Computed properties of NbTaCo3Ir (R3m)

NbTaCo3Ir was modelled from TiTaCo3Cu (R3m; itself made from TaCo2 by substitution) by replacing Cu by Ir, then replacing Ti by Nb.

How was it computed?
We optimised the atoms and lattice with plane-wave PBEsol in VASP, keeping the symmetry. For comparison we relaxed it with the hybrid HSE06 (our DFT code) and the machine-learned potential MACE-MPA-0.

Computing times, on virtual CPUs of a shared Intel Xeon server
Method | k-points | One run
PBEsol (VASP) | 9×9×9 | not given
r2SCAN (our DFT code) | 9×9×9 | 3 min on 1 CPU
mBEEF (VASP) | 9×9×9 | not given
HSE12 (our DFT code) | 7×7×7 | 2.6 min on 8 CPUs
HSE06 (our DFT code) | 7×7×7 | 2 min on 8 CPUs
RPA@PBEsol (VASP) | n/a | not given
MACE-MPA-0 | n/a | under 1 s on 1 CPU
One run is the wall time to compute the 6-atom cell from scratch, at fixed geometry with those k-points, plus any analysis of its bands, orbitals and charges, which differs between methods. The RPA's time for a cell covers about twenty starts of its program, on the primitive cell and several k-meshes, which count as one run.

A machine-learned potential finds that this structure, once disturbed, distorts and gains at least 12 meV per atom. HSE06 tends to make a metal's bands too wide and its moments too large, so a GGA is often nearer to measurement. Bulk NbTaCo3Ir was computed with parallel spins. At its relaxed geometry under PBEsol, one antiparallel start ends within 15 meV per magnetic atom, so the true order is left open.

Where are the atoms?
{"space_group": "R3m (No. 160, hexagonal axes)", "abc_angstrom": [4.731, 4.731, 12.151], "angles": [90, 90, 120], "sites": [["Nb", "3a", 0, 0, 0.9935], ["Co", "9b", 0.167, 0.334, 0.2085], ["Ir", "3a", 0, 0, 0.3752], ["Ta", "3a", 0, 0, 0.7558]]}

What does the calculation predict?
Property | PBEsol | HSE06 | MACE-MPA-0
Formation energy (eV/atom) | −0.291 | n/a | −0.283
Spin moment per atom (μB) | 0.10 | 1.08 | n/a
Volume per atom (Å³) | 13.09 | n/a | 13.55
Bulk modulus (GPa) | n/a | n/a | 272

It has no band gap in PBEsol. It has none in HSE12 or HSE06 either. In our DFT code, PBEsol gives a spin moment per atom of 0.16 μB.

What is known of its stability?
At 0 K, r2SCAN in our DFT code finds no imaginary vibration at the zone centre. The RPA's numerical error is about 5 meV per atom in a crystal with a clear gap and 15 in one without (40 in a magnetic metal), or at times three times that, so it doesn't resolve smaller differences. Its formation energies count from magnetic elements whose own energies can be 0.1 to 0.2 eV per atom off. In RPA@PBEsol (VASP), at the PBEsol geometry and so with some strain energy, this crystal's formation energy from the elements is −0.231 eV/atom.